Relaxed structures: Mg2InSbN4

In Mg2InSbN4, one Mg atom in 8 was replaced by Cu, Au or Bi. All runs used one cell of 32 atoms, in which the atoms and the lattice relaxed.

Cu substituting for Mg in Mg2InSbN4 (Pmn21), 1 in 8, spin-polarized, relaxed in r2SCAN:
32
Lattice="0.0124 -5.9472 -5.5063 -0.014 5.9352 -5.4933 6.792 -0.0091 5.5008" pbc="T T T"
N -0.006 1.914 -8.972
Mg 1.696 0.978 -8.257
In 0.006 -2.003 -8.243
N 3.43 -1.939 -6.226
N 1.604 0.971 -6.157
N 0.062 3.877 -6.071
Sb 0.011 -3.99 -5.472
Mg 1.7 -1.008 -5.527
Mg 5.131 -0.994 -5.489
Sb 0.019 1.948 -5.465
In 3.385 1.978 -5.479
N 0.001 1.911 -3.476
N 1.799 -0.987 -3.44
N 5 -0.999 -3.39
N 1.782 4.958 -3.374
N 3.405 -3.875 -3.318
N 3.39 2.061 -3.308
In 0.013 -1.982 -2.764
Sb 3.38 -1.967 -2.74
Mg 1.699 0.969 -2.732
Mg 5.087 0.982 -2.742
Sb 3.382 3.968 -2.718
N 5.195 -4.962 -0.651
N 3.327 -1.918 -0.73
N 6.767 -2.087 -0.564
N 1.59 0.965 -0.644
N 5.194 0.989 -0.647
Cu 1.683 -1.041 -0.004
Mg 5.072 -0.99 0.006
In 3.384 1.97 0.016
N 4.999 -0.99 2.1
Mg 5.082 0.986 2.759

Cu substituting for Mg in Mg2InSbN4 (Pmn21), 1 in 8, spin-polarized, relaxed in PBEsol:
32
Lattice="0.0149 -5.9475 -5.4941 -0.0107 5.9419 -5.4881 6.7834 -0.0118 5.4885" pbc="T T T"
Mg 1.699 0.981 -8.256
In 0.008 -2.004 -8.235
N 3.425 -1.939 -6.221
N 1.609 0.971 -6.156
N 0.066 3.897 -6.05
Sb 0.013 -3.986 -5.462
Mg 1.7 -1.006 -5.515
Mg 5.13 -0.991 -5.482
Sb 0.023 1.96 -5.461
In 3.383 1.987 -5.479
N 0.007 1.913 -3.465
N 6.782 1.916 -3.464
N 1.794 -0.988 -3.432
N 4.999 -0.998 -3.385
N 1.776 4.956 -3.408
N 3.403 -3.879 -3.317
N 3.387 2.054 -3.314
In 0.017 -1.982 -2.744
Sb 3.378 -1.97 -2.726
Mg 1.701 0.966 -2.725
Mg 5.084 0.984 -2.743
Sb 3.382 3.964 -2.729
N 5.185 -4.965 -0.651
N 3.321 -1.914 -0.711
N 6.764 -2.084 -0.576
N 1.595 0.945 -0.629
N 5.185 0.989 -0.649
Cu 1.683 -1.009 0.012
Mg 5.069 -0.99 0.003
In 3.384 1.975 0.012
N 5.002 -0.993 2.095
Mg 5.077 0.985 2.749

Au substituting for Mg in Mg2InSbN4 (Pmn21), 1 in 8, spin-polarized, relaxed in r2SCAN:
32
Lattice="-0.0429 -5.9188 -5.4855 -0.0087 6.0177 -5.5932 6.8666 -0.0296 5.5715" pbc="T T T"
N -0.014 1.978 -9.095
Mg 1.689 1.066 -8.29
N 3.405 -1.877 -6.199
N 1.581 1.035 -6.193
Mg 1.656 -0.964 -5.556
In 3.366 2.072 -5.553
Mg 5.122 -0.927 -5.495
N 1.779 -0.977 -3.452
N 5.009 -0.973 -3.392
N 3.446 2.091 -3.384
N 3.388 -3.845 -3.277
N 1.813 4.895 -3.253
Mg 1.703 1.028 -2.898
Mg 5.135 1.009 -2.767
In 0.006 -1.986 -2.724
In 6.771 -2.025 -2.698
Sb 3.376 -1.918 -2.734
Sb 3.485 3.96 -2.697
N 1.62 1.186 -0.863
N 3.443 -1.915 -0.717
N 5.223 0.973 -0.661
N 5.194 -4.956 -0.6
N 6.76 3.856 -0.619
N 6.789 -2.063 -0.515
In 3.449 2.003 0.021
Sb 6.818 1.991 0.005
Sb 6.794 -3.969 0.074
Mg 5.111 -0.964 0.072
Au 1.855 -0.569 0.311
N 6.825 1.894 2
N 5.042 -1.03 2.169
Mg 5.132 0.966 2.781

Au substituting for Mg in Mg2InSbN4 (Pmn21), 1 in 8, spin-polarized, relaxed in PBEsol:
32
Lattice="-0.008 -5.9035 -5.4825 -0.0116 6.0097 -5.5982 6.8422 -0.0552 5.5525" pbc="T T T"
N 0.002 1.998 -9.082
Mg 1.7 1.062 -8.306
N 3.432 -1.891 -6.215
N 1.597 1.035 -6.204
Mg 1.689 -0.964 -5.559
In 3.384 2.078 -5.576
Mg 5.138 -0.93 -5.5
N 1.801 -0.98 -3.461
N 5.028 -0.987 -3.405
N 3.446 2.066 -3.409
N 3.404 -3.862 -3.301
N 1.79 4.873 -3.279
Mg 1.711 1.018 -2.906
Mg 5.134 0.995 -2.785
In 0.03 -1.964 -2.729
In 6.769 -2.045 -2.692
Sb 3.395 -1.936 -2.728
Sb 3.474 3.937 -2.724
N 1.604 1.146 -0.864
N 3.446 -1.92 -0.723
N 5.216 0.973 -0.681
N 5.197 -4.968 -0.614
N 6.778 3.872 -0.629
N 6.798 -2.075 -0.524
In 3.433 1.978 0.008
Sb 6.82 1.978 -0.01
Sb 6.799 -3.985 0.067
Mg 5.109 -0.98 0.05
Au 1.756 -0.6 0.306
N 6.811 1.87 1.985
N 5.041 -1.043 2.152
Mg 5.112 0.949 2.764

Bi substituting for Mg in Mg2InSbN4 (Pmn21), 1 in 8, relaxed in r2SCAN:
32
Lattice="-0.0159 -6.034 -5.5552 -0.0001 6.0443 -5.5664 6.9289 0.0038 5.5707" pbc="T T T"
N 0.007 1.923 -9.102
Mg 1.731 1.051 -8.275
N 3.454 -1.909 -6.248
N 1.626 1.021 -6.174
Mg 1.712 -0.993 -5.547
Mg 5.164 -0.988 -5.549
In 3.491 1.972 -5.54
N 1.822 -0.997 -3.385
N 5.108 -1 -3.443
N 3.49 2.13 -3.357
N 3.452 -3.941 -3.349
N 1.829 5.032 -3.227
Mg 1.741 1.065 -2.86
Sb 3.484 -2.003 -2.819
Mg 5.193 1.001 -2.779
In 6.877 -2.044 -2.695
Sb 3.502 4.031 -2.691
N 3.593 -2.043 -0.792
N 1.653 1.281 -0.781
N 5.326 -5.041 -0.652
N 5.257 0.968 -0.657
N 6.74 3.805 -0.669
N 6.9 -2.059 -0.511
Sb 6.894 -3.983 0.035
Bi 1.695 -0.978 -0.017
Mg 5.205 -0.997 0.032
Sb 6.876 1.928 0.033
In 3.505 2.083 0.017
N 6.905 1.966 2.036
N 5.071 -0.998 2.136
In 6.895 -2.047 2.714
Mg 5.195 1.001 2.789

Bi substituting for Mg in Mg2InSbN4 (Pmn21), 1 in 8, relaxed in PBEsol:
32
Lattice="-0.0138 -6.0389 -5.5513 0.0001 6.0483 -5.5614 6.9178 0.0032 5.5649" pbc="T T T"
N 0.007 1.93 -9.088
Mg 1.73 1.052 -8.272
N 3.45 -1.917 -6.241
N 1.629 1.017 -6.17
Mg 1.71 -0.996 -5.542
Mg 5.157 -0.987 -5.544
In 3.485 1.975 -5.534
N 3.449 -3.95 -3.353
N 1.815 -0.998 -3.381
N 5.107 -1 -3.439
N 3.484 2.124 -3.358
N 1.82 5.037 -3.232
Mg 1.739 1.062 -2.859
Sb 3.48 -2.01 -2.818
Mg 5.185 1.002 -2.777
In 6.869 -2.049 -2.698
Sb 3.496 4.029 -2.693
N 3.594 -2.053 -0.788
N 1.654 1.276 -0.78
N 5.312 -5.046 -0.652
N 5.245 0.97 -0.656
N 6.733 3.818 -0.67
N 6.892 -2.059 -0.521
Sb 6.884 -3.983 0.034
Bi 1.696 -0.98 -0.023
Mg 5.2 -0.997 0.031
Sb 6.868 1.935 0.033
In 3.499 2.085 0.018
N 6.895 1.97 2.039
N 5.069 -0.998 2.134
In 6.885 -2.05 2.714
Mg 5.185 1.003 2.787
